Relaxed structures: TiAs

Shear strain was applied to TiAs between [1-100] and [11-20]. The strain is the decrease of the right angle between them, in hundredths of a radian. Only the atoms relaxed in the strained cells.

TiAs (P63/mmc), +1.5% shear strain between [1-100] and [11-20], relaxed in PBEsol (Quantum ESPRESSO):
{"group": "P2_1/m", "cell": {"a": 3.579, "b": 11.97, "c": 3.603, "beta": 119.35}, "sites": [["As", "2a", 0, 0, 0], ["As", "2e", 0.3333, 0.25, 0.6719], ["Ti", "4f", 0.3334, 0.6172, 0.6641]]}

TiAs (P63/mmc), +3% shear strain between [1-100] and [11-20], relaxed in PBEsol (Quantum ESPRESSO):
{"group": "P2_1/m", "cell": {"a": 3.556, "b": 11.97, "c": 3.603, "beta": 118.71}, "sites": [["As", "2a", 0, 0, 0], ["As", "2e", 0.3331, 0.25, 0.6771], ["Ti", "4f", 0.3334, 0.6172, 0.6615]]}

TiAs (P63/mmc), +4.5% shear strain between [1-100] and [11-20], relaxed in PBEsol (Quantum ESPRESSO):
{"group": "P2_1/m", "cell": {"a": 3.533, "b": 11.97, "c": 3.604, "beta": 118.05}, "sites": [["As", "2a", 0, 0, 0], ["As", "2e", 0.3329, 0.25, 0.6822], ["Ti", "4f", 0.3336, 0.6172, 0.6589]]}
